Relaxed structures: K2RbBiCl6

In K2RbBiCl6, every Bi atom was replaced by Sc or Sb. Each began in the structure of K2RbBiCl6, and the atoms and the lattice relaxed within its symmetry.

K2RbBiCl6 (Fm-3m), unstable to distortion according to a learned potential, relaxed in PBEsol (Quantum ESPRESSO):
{"group": "Fm-3m", "cell": {"a": 11.421}, "sites": [["Bi", "4a", 0, 0, 0], ["Cl", "24e", 0, 0, 0.2349], ["K", "8c", 0.25, 0.25, 0.25], ["Rb", "4b", 0, 0, 0.5]]}

K2RbBiCl6 (Fm-3m), unstable to distortion according to a learned potential, relaxed in PBE (GPAW):
{"group": "Fm-3m", "cell": {"a": 11.602}, "sites": [["Bi", "4a", 0, 0, 0], ["Cl", "24e", 0, 0, 0.2337], ["K", "8c", 0.25, 0.25, 0.25], ["Rb", "4b", 0, 0, 0.5]]}

K2RbScCl6 (Fm-3m), unstable to distortion according to a learned potential, relaxed in r2SCAN (VASP):
{"group": "Fm-3m", "cell": {"a": 11.036}, "sites": [["Cl", "24e", 0, 0, 0.2247], ["K", "8c", 0.25, 0.25, 0.25], ["Rb", "4b", 0, 0, 0.5], ["Sc", "4a", 0, 0, 0]]}

K2RbScCl6 (Fm-3m), unstable to distortion according to a learned potential, relaxed in PBEsol (Quantum ESPRESSO):
{"group": "Fm-3m", "cell": {"a": 10.949}, "sites": [["Cl", "24e", 0, 0, 0.2246], ["K", "8c", 0.25, 0.25, 0.25], ["Rb", "4b", 0, 0, 0.5], ["Sc", "4a", 0, 0, 0]]}

K2RbScCl6 (Fm-3m), unstable to distortion according to a learned potential, relaxed in PBE (GPAW):
{"group": "Fm-3m", "cell": {"a": 11.132}, "sites": [["Cl", "24e", 0, 0, 0.2235], ["K", "8c", 0.25, 0.25, 0.25], ["Rb", "4b", 0, 0, 0.5], ["Sc", "4a", 0, 0, 0]]}

K2RbScCl6 (Fm-3m), unstable to distortion according to a learned potential, relaxed in LAK (VASP):
{"group": "Fm-3m", "cell": {"a": 11.008}, "sites": [["Cl", "24e", 0, 0, 0.2257], ["K", "8c", 0.25, 0.25, 0.25], ["Rb", "4b", 0, 0, 0.5], ["Sc", "4a", 0, 0, 0]]}

K2RbSbCl6 (Fm-3m), unstable to distortion according to a learned potential, relaxed in r2SCAN (VASP):
{"group": "Fm-3m", "cell": {"a": 11.366}, "sites": [["Cl", "24e", 0, 0, 0.2318], ["K", "8c", 0.25, 0.25, 0.25], ["Rb", "4b", 0, 0, 0.5], ["Sb", "4a", 0, 0, 0]]}

K2RbSbCl6 (Fm-3m), unstable to distortion according to a learned potential, relaxed in PBEsol (Quantum ESPRESSO):
{"group": "Fm-3m", "cell": {"a": 11.299}, "sites": [["Cl", "24e", 0, 0, 0.2325], ["K", "8c", 0.25, 0.25, 0.25], ["Rb", "4b", 0, 0, 0.5], ["Sb", "4a", 0, 0, 0]]}

K2RbSbCl6 (Fm-3m), unstable to distortion according to a learned potential, relaxed in PBE (GPAW):
{"group": "Fm-3m", "cell": {"a": 11.477}, "sites": [["Cl", "24e", 0, 0, 0.2313], ["K", "8c", 0.25, 0.25, 0.25], ["Rb", "4b", 0, 0, 0.5], ["Sb", "4a", 0, 0, 0]]}

K2RbSbCl6 (Fm-3m), unstable to distortion according to a learned potential, relaxed in LAK (VASP):
{"group": "Fm-3m", "cell": {"a": 11.366}, "sites": [["Cl", "24e", 0, 0, 0.2333], ["K", "8c", 0.25, 0.25, 0.25], ["Rb", "4b", 0, 0, 0.5], ["Sb", "4a", 0, 0, 0]]}
